ZnIn2GeO6 (R3)

The starting structure is a calculated one from the Alexandria database (agm004947125).

Method
Structure relaxed by r2SCAN in our DFT code. Also run on that structure: the hybrid HSE06 (our DFT code). Relaxed separately: PBEsol (our DFT code).

Computing times, on virtual CPUs of a shared AMD EPYC server
Method | k-points | One run
r2SCAN (our DFT code) | 6×6×6 | 56 s on 1 CPU
PBEsol (our DFT code) | 6×6×6 | 34 s on 1 CPU
r2SCAN+D3(BJ) (our DFT code) | 6×6×6 | 33 s on 1 CPU
rMS-RPBEl (VASP) | 6×6×6 | not given
HSE06 (our DFT code) | 3×3×3 | 39 s on 1 CPU
HISS (our DFT code) | 3×3×3 | 45 s on 1 CPU
RPA@r2SCAN (VASP) | n/a | not given
One run is the wall time to compute the 10-atom cell from scratch, at fixed geometry with those k-points, plus any analysis of its bands, orbitals and charges, which differs between methods. The RPA's time for a cell covers about twenty starts of its program, on the primitive cell and several k-meshes, which count as one run.

Structure
data_ZnIn2GeO6
_symmetry_space_group_name_H-M 'R3'
_symmetry_Int_Tables_number 146
_cell_length_a 5.273
_cell_length_b 5.273
_cell_length_c 13.935
_cell_angle_alpha 90
_cell_angle_beta 90
_cell_angle_gamma 120
loop_
_atom_site_label
_atom_site_fract_x
_atom_site_fract_y
_atom_site_fract_z
O1 0.0405 0.6478 0.2825
O2 0.0469 0.34 0.1236
Zn1 0 0 0.0045
Ge1 0 0 0.5236
In1 0 0 0.2281
In2 0 0 0.7361

Zn has 6 O at 1.99 to 2.36 Å; In has 6 O at 2.11 to 2.25 Å; Ge has 6 O at 1.87 to 1.97 Å.

Stability
At 0 K, r2SCAN finds no imaginary vibration at the zone centre. The RPA's numerical error is about 5 meV per atom in a crystal with a clear gap and 15 in one without, or at times three times that, so it doesn't resolve smaller differences. In RPA@r2SCAN (VASP), at the r2SCAN geometry, this crystal's formation energy from the elements is −1.819 eV/atom.

Properties
Property | r2SCAN | HSE06 | PBEsol
Band gap (eV) | 2.13 | 3.24 | 1.41
Formation energy (eV/atom) | −1.768 | n/a | −1.614
Volume per atom (Å³) | 11.19 | n/a | 11.21
Mean static permittivity | 14.7 | n/a | 15.9
Bulk modulus (GPa) | n/a | n/a | 146
Harmonic-mean electron mass (m_e) | 0.214 | n/a | 0.182

In r2SCAN the gap is indirect; the valence edge is mainly O p; the conduction edge is mainly In s and O s. The hybrid HISS in our DFT code disagrees on the band gap, giving 4.31 eV. The machine-learned potential MACE-MPA-0 disagrees on the bulk modulus, giving 99 GPa.